Relaxed structures: Ir6CoNi

One point defect at a time was put into Ir6CoNi: Co-on-Ir antisite (next to 1 Co, 8 Ir and 3 Ni); Ir vacancy (next to 2 Co, 8 Ir and 2 Ni). The perfect cell has 32 atoms. Its lattice was held, and the atoms relaxed.

Ir6CoNi (C2/m), spin-polarized, relaxed in PBEsol:
{"group": "C2/m", "cell": {"a": 8.411, "b": 3.743, "c": 7.494, "beta": 116.46}, "sites": [["Co", "2a", 0, 0, 0], ["Ir", "4i", 0.0007, 0.5, 0.2477], ["Ir", "4i", 0.2498, 0.5, 0.6254], ["Ir", "4i", 0.25, 0, 0.8756], ["Ni", "2c", 0, 0, 0.5]]}

A neutral Co-on-Ir antisite (next to 1 Co, 8 Ir and 3 Ni) in Ir6CoNi (C2/m), 32-atom cell, spin-polarized, relaxed in PBEsol:
32
Lattice="0 7.4858 0 3.345 -3.7429 -6.706 -8.4111 0 -0.0071" pbc="T T T"
Co -0.856 -1.865 -6.707
Co -5.063 0 -6.712
Co -0.856 1.865 -6.707
Co -5.067 3.743 -6.689
Ir -3.39 -1.902 -5.861
Ir 0.832 0 -5.878
Ir -3.39 1.902 -5.861
Ir 0.819 3.743 -5.871
Ir -5.877 -1.888 -5.041
Ir -1.688 0 -5.045
Ir -5.877 1.888 -5.041
Ir -1.7 3.743 -5.039
Ir -0.011 -1.871 -4.195
Ir -4.215 0 -4.201
Ir -0.011 1.871 -4.195
Co -4.218 3.743 -4.208
Ni -6.732 0 -3.364
Ni -2.548 1.89 -3.364
Ni -6.724 3.743 -3.37
Ni -2.548 5.596 -3.364
Ir -0.849 0 -2.514
Ir -5.049 1.901 -2.536
Ir -0.854 3.743 -2.513
Ir -5.049 5.585 -2.536
Ir -3.383 0 -1.668
Ir 0.824 1.872 -1.663
Ir -3.385 3.743 -1.688
Ir 0.824 5.613 -1.663
Ir -5.884 0 -0.846
Ir -1.685 1.869 -0.835
Ir -5.893 3.743 -0.83
Ir -1.685 5.617 -0.835

A neutral Ir vacancy (next to 2 Co, 8 Ir and 2 Ni) in Ir6CoNi (C2/m), 32-atom cell, spin-polarized, relaxed in PBEsol:
31
Lattice="0 7.4858 0 3.345 -3.7429 -6.706 -8.4111 0 -0.0071" pbc="T T T"
Ir -3.382 -1.873 -5.877
Ir 0.805 0 -5.932
Ir -3.382 1.873 -5.877
Ir 0.824 3.743 -5.871
Ir -1.67 0 -5.084
Ir -5.893 -1.865 -5.047
Ir -5.893 1.865 -5.047
Ir -1.702 3.743 -5.011
Ir -0.009 -1.861 -4.196
Ir -4.205 0 -4.197
Ir -0.009 1.861 -4.196
Ir -4.214 3.743 -4.164
Ni -6.725 0 -3.359
Ni -6.731 3.743 -3.356
Ni -2.544 1.895 -3.336
Ni -2.544 5.591 -3.336
Ir -0.854 0 -2.516
Ir -5.027 1.895 -2.501
Ir -0.881 3.743 -2.503
Ir -5.027 5.591 -2.501
Ir -3.379 0 -1.669
Ir 0.829 1.878 -1.669
Ir 0.829 5.608 -1.669
Ir -5.846 3.743 -0.857
Ir -5.889 0 -0.831
Ir -1.713 1.902 -0.848
Ir -1.713 5.584 -0.848
Co -0.028 0 -0.001
Co -4.2 1.88 -0.013
Co -8.402 3.743 -0.015
Co -4.2 5.605 -0.013
